Relaxed structures: SnGe3O8

In SnGe3O8, every Sn atom was replaced by Zr or Pb. Each began in the structure of SnGe3O8, and the atoms and the lattice relaxed within its symmetry.

ZrGe3O8 (C2/m), relaxed in r2SCAN (VASP):
{"group": "C2/m", "cell": {"a": 8.976, "b": 6.009, "c": 4.539, "beta": 91.33}, "sites": [["Ge", "2d", 0, 0.5, 0.5], ["Ge", "4e", 0.25, 0.25, 0], ["O", "4i", 0.1526, 0, 0.1603], ["O", "4i", 0.158, 0.5, 0.2117], ["O", "8j", 0.1008, 0.2704, 0.7027], ["Zr", "2c", 0, 0, 0.5]]}

ZrGe3O8 (C2/m), relaxed in LDA (CP2K):
{"group": "C2/m", "cell": {"a": 8.872, "b": 5.969, "c": 4.488, "beta": 91.38}, "sites": [["Ge", "2d", 0, 0.5, 0.5], ["Ge", "4e", 0.25, 0.25, 0], ["O", "4i", 0.1525, 0, 0.1597], ["O", "4i", 0.1594, 0.5, 0.214], ["O", "8j", 0.0998, 0.2704, 0.7032], ["Zr", "2c", 0, 0, 0.5]]}

PbGe3O8 (C2/m), relaxed in PBEsol (VASP):
{"group": "C2/m", "cell": {"a": 9.013, "b": 6.062, "c": 4.605, "beta": 91.28}, "sites": [["Ge", "2d", 0, 0.5, 0.5], ["Ge", "4e", 0.25, 0.25, 0], ["O", "4i", 0.1508, 0, 0.1458], ["O", "4i", 0.1576, 0.5, 0.2071], ["O", "8j", 0.1037, 0.2764, 0.6999], ["Pb", "2c", 0, 0, 0.5]]}

PbGe3O8 (C2/m), relaxed in LDA (CP2K):
{"group": "C2/m", "cell": {"a": 8.885, "b": 5.97, "c": 4.528, "beta": 91.15}, "sites": [["Ge", "2d", 0, 0.5, 0.5], ["Ge", "4e", 0.25, 0.25, 0], ["O", "4i", 0.1511, 0, 0.1497], ["O", "4i", 0.1573, 0.5, 0.2054], ["O", "8j", 0.1032, 0.2741, 0.6984], ["Pb", "2c", 0, 0, 0.5]]}

PbGe3O8 (C2/m), held on the lattice of SnGe3O8, relaxed in r2SCAN (VASP):
{"group": "C2/m", "cell": {"a": 8.956, "b": 5.94, "c": 4.514, "beta": 90.81}, "sites": [["Ge", "2d", 0, 0.5, 0.5], ["Ge", "4e", 0.25, 0.25, 0], ["O", "4i", 0.1509, 0, 0.1476], ["O", "4i", 0.1571, 0.5, 0.2093], ["O", "8j", 0.104, 0.2768, 0.7023], ["Pb", "2c", 0, 0, 0.5]]}

PbGe3O8 (C2/m), held on the lattice of SnGe3O8, relaxed in PBEsol (VASP):
{"group": "C2/m", "cell": {"a": 8.975, "b": 5.958, "c": 4.527, "beta": 90.8}, "sites": [["Ge", "2d", 0, 0.5, 0.5], ["Ge", "4e", 0.25, 0.25, 0], ["O", "4i", 0.15, 0, 0.1458], ["O", "4i", 0.1571, 0.5, 0.2081], ["O", "8j", 0.1045, 0.2766, 0.7007], ["Pb", "2c", 0, 0, 0.5]]}

PbGe3O8 (C2/m), held on the lattice of SnGe3O8, relaxed in LDA (CP2K):
{"group": "C2/m", "cell": {"a": 8.855, "b": 5.89, "c": 4.465, "beta": 90.78}, "sites": [["Ge", "2d", 0, 0.5, 0.5], ["Ge", "4e", 0.25, 0.25, 0], ["O", "4i", 0.1511, 0, 0.1512], ["O", "4i", 0.1575, 0.5, 0.2073], ["O", "8j", 0.1031, 0.2741, 0.7003], ["Pb", "2c", 0, 0, 0.5]]}
